Computed properties of Pd5Si (C2/m)

This crystal was derived from Cu5Ge (C2/m) by replacing Ge by Si, then replacing Cu by Pd.

r2SCAN: meta-GGA DFT (VASP), gave the structure
PBEsol: plane-wave DFT (VASP), relaxed for itself
SevenNet-l3i5: machine-learned potential, relaxed for itself

Computing times, on virtual CPUs of a shared Intel Xeon server
Method | k-points | One run
r2SCAN (VASP) | 12×12×9 | not given
PBEsol (VASP) | 12×12×9 | not given
SevenNet-l3i5 | n/a | under 1 s on 1 CPU
PBEsol+DMFT (w2dynamics) | 8×8×8 | 16 min on 8 CPUs
One run is the wall time to compute the 6-atom cell from scratch, at fixed geometry with those k-points, plus any analysis of its bands, orbitals and charges, which differs between methods. DMFT's k-points and times are for primitive cells, which can have fewer atoms, and one run covers its bands and all the iterations of its loop.

A machine-learned potential finds that this structure, once disturbed, distorts and gains at least 7 meV per atom. The density of states is a broadened average over interpolated bands, and can be 20% or more from the value at the Fermi level itself.

data_Pd5Si
_symmetry_space_group_name_H-M 'C2/m'
_symmetry_Int_Tables_number 12
_cell_length_a 8.918
_cell_length_b 4.208
_cell_length_c 5.376
_cell_angle_alpha 90
_cell_angle_beta 119.51
_cell_angle_gamma 90
loop_
_atom_site_label
_atom_site_fract_x
_atom_site_fract_y
_atom_site_fract_z
Pd1 0 0 0
Pd2 0.2987 0 0.6738
Pd3 0.3659 0 0.2176
Si1 0 0 0.5

At 0 K, SevenNet-l3i5 finds it unstable, with imaginary vibration in a supercell of 48 atoms (down to 57i cm⁻¹).

Property | r2SCAN | PBEsol | SevenNet-l3i5
Formation energy (eV/atom) | −0.351 | −0.381 | −0.364
Volume per atom (Å³) | 14.63 | 14.23 | 15.03
Bulk modulus (GPa) | n/a | n/a | 159
Density of states at E_F (states/eV per atom) | 0.55 | 0.62 | n/a

It has no band gap in r2SCAN, and the states at the Fermi level are mainly Pd d. Dynamical mean-field theory (PBEsol+DMFT in w2dynamics; U = 5.1 eV and J = 0.7 eV on Pd d) describes the paramagnet at 600 K. Such results depend on U and J. The paramagnet is a Fermi liquid. It has a mass enhancement of 1.1 and no large unscreened d moment.